Computed properties of SrPt2Sb2 (P4/nmm)

The starting structure is a calculated one from the Materials Cloud three-dimensional crystals database, as copied in the data set Massive Atomic Diversity.

r2SCAN: meta-GGA DFT (VASP), gave the structure
PBEsol: plane-wave DFT (VASP), relaxed for itself
PET-MAD-S 1.6: machine-learned potential, relaxed for itself

Computing times, on virtual CPUs of a shared Intel Xeon server
Method | k-points | One run
r2SCAN (VASP) | 7×7×3 | not given
r2SCAN (GPAW) | 7×7×3 | 11 min on 6 CPUs
PBEsol (VASP) | 7×7×3 | not given
r2SCAN+rVV10 (VASP) | 7×7×3 | not given
MS-PBEl (VASP) | 7×7×3 | not given
PET-MAD-S 1.6 | n/a | under 1 s on 1 CPU
One run is the wall time to compute the 10-atom cell from scratch, at fixed geometry with those k-points, plus any analysis of its bands, orbitals and charges, which differs between methods.

A machine-learned potential finds that this structure, once disturbed, distorts and gains at least 14 meV per atom. The density of states is a broadened average over interpolated bands, and can be 20% or more from the value at the Fermi level itself. The k-mesh alone can make changes of about 3% in the density of states, so its trend here is hardly resolved.

The crystal is tetragonal (P4/nmm). Its primitive cell in JSON:
{"lattice_angstrom": [[4.7203, 0.0, 0.0], [0.0, 4.7203, 0.0], [0.0, 0.0, 10.5066]], "species": ["Sr", "Sr", "Sb", "Sb", "Sb", "Sb", "Pt", "Pt", "Pt", "Pt"], "fractional": [[0.5, 0.0, 0.2404], [0.0, 0.5, 0.7596], [0.0, 0.0, 0.5], [0.5, 0.5, 0.5], [0.5, 0.0, 0.8744], [0.0, 0.5, 0.1256], [0.0, 0.0, 0.0], [0.5, 0.5, 0.0], [0.5, 0.0, 0.6233], [0.0, 0.5, 0.3767]]}

Property | r2SCAN | PBEsol | PET-MAD-S 1.6
Formation energy (eV/atom) | −0.858 | −0.773 | −0.844
Volume per atom (Å³) | 23.41 | 22.93 | 23.36
Density of states within 0.4 eV of E_F (states/eV per atom) | 0.46 | 0.48 | n/a

It has no band gap in r2SCAN, and the states at the Fermi level are mainly Pt d and Sb p.

At 0 K, PET-MAD-S 1.6 finds it unstable, with imaginary vibration at the zone centre (down to 54i cm⁻¹).